Relaxed structures: CdGeAs2

Biaxial strain was applied to CdGeAs2 in the (100) plane. Positive strain is tensile. Indices refer to the conventional cell of the ordered crystal (Aem2). The atoms and the rest of the lattice relaxed, so that the only stress is the imposed one.

CdGeAs2 (Aem2), relaxed in r2SCAN (VASP):
{"group": "Aem2", "cell": {"a": 8.429, "b": 8.383, "c": 11.556}, "sites": [["As", "4c", 0.0022, 0.25, 0.615], ["As", "4c", 0.4731, 0.25, 0.6389], ["As", "8d", 0.2399, 0.0145, 0.8744], ["Cd", "4b", 0.5, 0, 0.0076], ["Cd", "4c", 0.2573, 0.25, 0.2506], ["Ge", "4a", 0, 0, 0.4899], ["Ge", "4c", 0.2339, 0.25, 0.7492]]}

CdGeAs2 (Aem2), -0.8% biaxial strain in the (100) plane, relaxed in r2SCAN (VASP):
{"group": "Aem2", "cell": {"a": 8.48, "b": 8.315, "c": 11.465}, "sites": [["As", "4c", 0.028, 0.25, 0.8607], ["As", "4c", 0.498, 0.25, 0.8841], ["As", "8d", 0.2606, 0.0142, 0.625], ["Cd", "4a", 0, 0, 0.4935], ["Cd", "4c", 0.2415, 0.25, 0.2506], ["Ge", "4b", 0.5, 0, 0.0103], ["Ge", "4c", 0.2663, 0.25, 0.7509]]}

CdGeAs2 (Aem2), -0.8% biaxial strain in the (100) plane, relaxed in PBEsol (GPAW):
{"group": "Aem2", "cell": {"a": 8.417, "b": 8.278, "c": 11.437}, "sites": [["As", "4c", 0.0024, 0.25, 0.6164], ["As", "4c", 0.4777, 0.25, 0.6382], ["As", "8d", 0.2422, 0.0122, 0.8751], ["Cd", "4b", 0.5, 0, 0.0065], ["Cd", "4c", 0.2543, 0.25, 0.2496], ["Ge", "4a", 0, 0, 0.4903], ["Ge", "4c", 0.2366, 0.25, 0.7489]]}

CdGeAs2 (Aem2), +0.8% biaxial strain in the (100) plane, relaxed in r2SCAN (VASP):
{"group": "Aem2", "cell": {"a": 8.381, "b": 8.45, "c": 11.65}, "sites": [["As", "4c", 0.0023, 0.25, 0.6143], ["As", "4c", 0.4739, 0.25, 0.6385], ["As", "8d", 0.2404, 0.0148, 0.8738], ["Cd", "4b", 0.5, 0, 0.0088], ["Cd", "4c", 0.2565, 0.25, 0.2516], ["Ge", "4a", 0, 0, 0.49], ["Ge", "4c", 0.2341, 0.25, 0.7493]]}

CdGeAs2 (Aem2), +0.8% biaxial strain in the (100) plane, relaxed in PBEsol (GPAW):
{"group": "Aem2", "cell": {"a": 8.316, "b": 8.411, "c": 11.621}, "sites": [["As", "4c", 0.0212, 0.25, 0.8629], ["As", "4c", 0.4979, 0.25, 0.8851], ["As", "8d", 0.2567, 0.0128, 0.6262], ["Cd", "4a", 0, 0, 0.4911], ["Cd", "4c", 0.2466, 0.25, 0.2482], ["Ge", "4b", 0.5, 0, 0.0096], ["Ge", "4c", 0.2635, 0.25, 0.7507]]}

CdGeAs2 (Aem2), +1.6% biaxial strain in the (100) plane, relaxed in r2SCAN (VASP):
{"group": "Aem2", "cell": {"a": 8.336, "b": 8.517, "c": 11.743}, "sites": [["As", "4c", 0.0253, 0.25, 0.8619], ["As", "4c", 0.4977, 0.25, 0.8863], ["As", "8d", 0.259, 0.0151, 0.6268], ["Cd", "4a", 0, 0, 0.4901], ["Cd", "4c", 0.2442, 0.25, 0.2475], ["Ge", "4b", 0.5, 0, 0.01], ["Ge", "4c", 0.2657, 0.25, 0.7505]]}

CdGeAs2 (Aem2), +1.6% biaxial strain in the (100) plane, relaxed in PBEsol (GPAW):
{"group": "Aem2", "cell": {"a": 8.27, "b": 8.478, "c": 11.714}, "sites": [["As", "4c", 0.002, 0.25, 0.6141], ["As", "4c", 0.4796, 0.25, 0.6368], ["As", "8d", 0.2439, 0.0131, 0.8732], ["Cd", "4b", 0.5, 0, 0.0101], ["Cd", "4c", 0.2526, 0.25, 0.2529], ["Ge", "4a", 0, 0, 0.4904], ["Ge", "4c", 0.2366, 0.25, 0.7494]]}

CdGeAs2 (Aem2), +1.6% biaxial strain in the (100) plane, other dimensions held, relaxed in r2SCAN (VASP):
{"group": "Aem2", "cell": {"a": 8.429, "b": 8.517, "c": 11.743}, "sites": [["As", "4c", 0.0255, 0.25, 0.8613], ["As", "4c", 0.4969, 0.25, 0.886], ["As", "8d", 0.2596, 0.015, 0.6264], ["Cd", "4a", 0, 0, 0.4905], ["Cd", "4c", 0.2443, 0.25, 0.2484], ["Ge", "4b", 0.5, 0, 0.0105], ["Ge", "4c", 0.2653, 0.25, 0.7506]]}

CdGeAs2 (Aem2), +1.6% biaxial strain in the (100) plane, other dimensions held, relaxed in PBEsol (GPAW):
{"group": "Aem2", "cell": {"a": 8.365, "b": 8.478, "c": 11.714}, "sites": [["As", "4c", 0.0027, 0.25, 0.6148], ["As", "4c", 0.4792, 0.25, 0.6372], ["As", "8d", 0.2432, 0.0129, 0.8736], ["Cd", "4b", 0.5, 0, 0.0094], ["Cd", "4c", 0.253, 0.25, 0.2519], ["Ge", "4a", 0, 0, 0.4902], ["Ge", "4c", 0.2371, 0.25, 0.7493]]}
